Relaxed structures: Lu2IrNi3

In Lu2IrNi3, every Ir atom was replaced by Co, Ru or Rh. Each began in the structure of Lu2IrNi3, and the atoms and the lattice relaxed within its symmetry.

Lu2IrNi3 (R-3m), relaxed in r2SCAN+rVV10 (our DFT code):
{"group": "R-3m", "cell": {"a": 4.933, "c": 12.722}, "sites": [["Ir", "3a", 0, 0, 0], ["Lu", "6c", 0, 0, 0.3774], ["Ni", "9d", 0, 0.5, 0.5]]}

Lu2IrNi3 (R-3m), relaxed in vdW-DF-cx (SIESTA):
{"group": "R-3m", "cell": {"a": 4.948, "c": 12.691}, "sites": [["Ir", "3a", 0, 0, 0], ["Lu", "6c", 0, 0, 0.3766], ["Ni", "9d", 0, 0.5, 0.5]]}

Lu2CoNi3 (R-3m), spin-polarized, relaxed in PBEsol (our DFT code):
{"group": "R-3m", "cell": {"a": 4.9, "c": 12.107}, "sites": [["Co", "3a", 0, 0, 0], ["Lu", "6c", 0, 0, 0.3747], ["Ni", "9d", 0, 0.5, 0.5]]}

Lu2CoNi3 (R-3m), spin-polarized, relaxed in r2SCAN+rVV10 (our DFT code):
{"group": "R-3m", "cell": {"a": 5.005, "c": 11.952}, "sites": [["Co", "3a", 0, 0, 0], ["Lu", "6c", 0, 0, 0.3738], ["Ni", "9d", 0, 0.5, 0.5]]}

Lu2CoNi3 (R-3m), spin-polarized, relaxed in HSE06 (our DFT code):
{"group": "R-3m", "cell": {"a": 5.077, "c": 12.21}, "sites": [["Co", "3a", 0, 0, 0], ["Lu", "6c", 0, 0, 0.3737], ["Ni", "9d", 0, 0.5, 0.5]]}

Lu2RuNi3 (R-3m), relaxed in PBEsol (our DFT code):
{"group": "R-3m", "cell": {"a": 4.934, "c": 12.588}, "sites": [["Lu", "6c", 0, 0, 0.376], ["Ni", "9d", 0, 0.5, 0.5], ["Ru", "3a", 0, 0, 0]]}

Lu2RuNi3 (R-3m), relaxed in r2SCAN+rVV10 (our DFT code):
{"group": "R-3m", "cell": {"a": 4.938, "c": 12.627}, "sites": [["Lu", "6c", 0, 0, 0.3763], ["Ni", "9d", 0, 0.5, 0.5], ["Ru", "3a", 0, 0, 0]]}

Lu2RuNi3 (R-3m), relaxed in HSE06 (our DFT code):
{"group": "R-3m", "cell": {"a": 4.968, "c": 12.757}, "sites": [["Lu", "6c", 0, 0, 0.3769], ["Ni", "9d", 0, 0.5, 0.5], ["Ru", "3a", 0, 0, 0]]}

Lu2RhNi3 (R-3m), relaxed in PBEsol (our DFT code):
{"group": "R-3m", "cell": {"a": 4.922, "c": 12.662}, "sites": [["Lu", "6c", 0, 0, 0.3775], ["Ni", "9d", 0, 0.5, 0.5], ["Rh", "3a", 0, 0, 0]]}

Lu2RhNi3 (R-3m), relaxed in r2SCAN+rVV10 (our DFT code):
{"group": "R-3m", "cell": {"a": 4.924, "c": 12.709}, "sites": [["Lu", "6c", 0, 0, 0.3778], ["Ni", "9d", 0, 0.5, 0.5], ["Rh", "3a", 0, 0, 0]]}

Lu2RhNi3 (R-3m), relaxed in HSE06 (our DFT code):
{"group": "R-3m", "cell": {"a": 4.948, "c": 12.908}, "sites": [["Lu", "6c", 0, 0, 0.3788], ["Ni", "9d", 0, 0.5, 0.5], ["Rh", "3a", 0, 0, 0]]}

Lu2RhNi3 (R-3m), relaxed in vdW-DF-cx (SIESTA):
{"group": "R-3m", "cell": {"a": 4.941, "c": 12.667}, "sites": [["Lu", "6c", 0, 0, 0.3771], ["Ni", "9d", 0, 0.5, 0.5], ["Rh", "3a", 0, 0, 0]]}
